Relaxed structures: In2Al3P5

Films of In2Al3P5 with (100) faces were cut to different thicknesses. Each has the bulk's composition, and bare surfaces. Indices refer to the conventional cell of the ordered crystal (Imm2). On the cubic axes of the simpler crystal in which Al and In aren't told apart, (100) is of the type {110}. The in-plane lattice was held at the bulk's, and all atoms relaxed.

In2Al3P5 (Imm2), relaxed in PBEsol (VASP):
{"group": "Imm2", "cell": {"a": 3.979, "b": 19.885, "c": 5.624}, "sites": [["Al", "2b", 0, 0.5, 0.0022], ["Al", "4d", 0, 0.2991, 0.9989], ["In", "4d", 0, 0.1029, 0.9997], ["P", "2a", 0, 0, 0.7333], ["P", "4d", 0, 0.2065, 0.7335], ["P", "4d", 0, 0.3999, 0.7752]]}

The (100) surface of In2Al3P5 (Imm2), 4.0 Å film, relaxed in PBEsol (VASP):
20
Lattice="5.6239 0 0 0 19.8849 0 0 0 14.9898" pbc="T T F"
P 4.081 9.942 6.013
P 4.081 5.766 6.25
P 4.081 14.119 6.25
P 3.86 1.937 6.49
P 3.86 17.948 6.49
In 3.057 7.907 7.055
In 3.057 11.977 7.055
Al 3.041 3.967 7.297
Al 3.041 15.918 7.297
Al 2.991 0 7.46
Al 0.179 9.942 7.529
Al 0.229 5.975 7.693
Al 0.229 13.91 7.693
In 0.245 2.035 7.935
In 0.245 17.85 7.935
P 1.048 8.006 8.5
P 1.048 11.879 8.5
P 1.269 4.176 8.74
P 1.269 15.709 8.74
P 1.269 0 8.977

The (100) surface of In2Al3P5 (Imm2), 6.0 Å film, relaxed in PBEsol (VASP):
30
Lattice="5.6239 0 0 0 19.8849 0 0 0 16.9796" pbc="T T F"
P 4.098 1.953 6.231
P 4.098 17.932 6.231
P 4.335 9.942 6.315
P 4.308 5.781 6.354
P 4.308 14.104 6.354
In 3.009 7.877 6.824
In 3.009 12.008 6.824
Al 3.008 0 6.865
Al 3.044 3.91 6.902
Al 3.044 15.975 6.902
P 1.308 0 8.49
In 5.373 2.019 8.49
P 1.298 4.059 8.49
Al 5.391 5.914 8.49
P 1.065 7.937 8.49
Al 5.364 9.942 8.49
P 1.065 11.948 8.49
Al 5.391 13.971 8.49
P 1.298 15.826 8.49
In 5.373 17.866 8.49
Al 3.008 0 10.115
Al 3.044 3.91 10.077
Al 3.044 15.975 10.077
In 3.009 7.877 10.156
In 3.009 12.008 10.156
P 4.308 5.781 10.626
P 4.308 14.104 10.626
P 4.098 1.953 10.748
P 4.335 9.942 10.664
P 4.098 17.932 10.748

The (100) surface of In2Al3P5 (Imm2), 8.0 Å film, relaxed in PBEsol (VASP):
40
Lattice="5.6239 0 0 0 19.8849 0 0 0 18.9694" pbc="T T F"
P 4.336 9.942 6.179
P 4.083 1.939 6.304
P 4.311 5.751 6.315
P 4.311 14.133 6.315
P 4.083 17.946 6.304
In 3.093 7.876 6.864
In 3.093 12.009 6.864
Al 3.096 3.911 7.048
Al 3.096 15.974 7.048
Al 3.054 0 7.082
Al 5.472 9.942 8.246
Al 5.491 5.929 8.347
Al 5.491 13.956 8.347
In 5.473 2.026 8.439
P 1.132 7.946 8.424
P 1.132 11.939 8.424
In 5.473 17.859 8.439
P 1.357 4.083 8.6
P 1.357 15.802 8.6
P 1.366 0 8.692
P 4.178 9.942 10.278
P 4.169 5.859 10.369
P 4.169 14.025 10.369
P 3.944 1.996 10.545
In 2.661 7.917 10.531
In 2.661 11.968 10.531
P 3.944 17.889 10.545
Al 2.679 4.014 10.623
Al 2.679 15.871 10.623
Al 2.66 0 10.724
Al 0.284 6.031 11.921
Al 0.242 9.942 11.888
Al 0.284 13.854 11.921
In 0.281 2.067 12.105
In 0.281 17.818 12.105
P 1.499 4.191 12.654
P 1.271 8.003 12.666
P 1.271 11.881 12.666
P 1.499 15.694 12.654
P 1.524 0 12.791
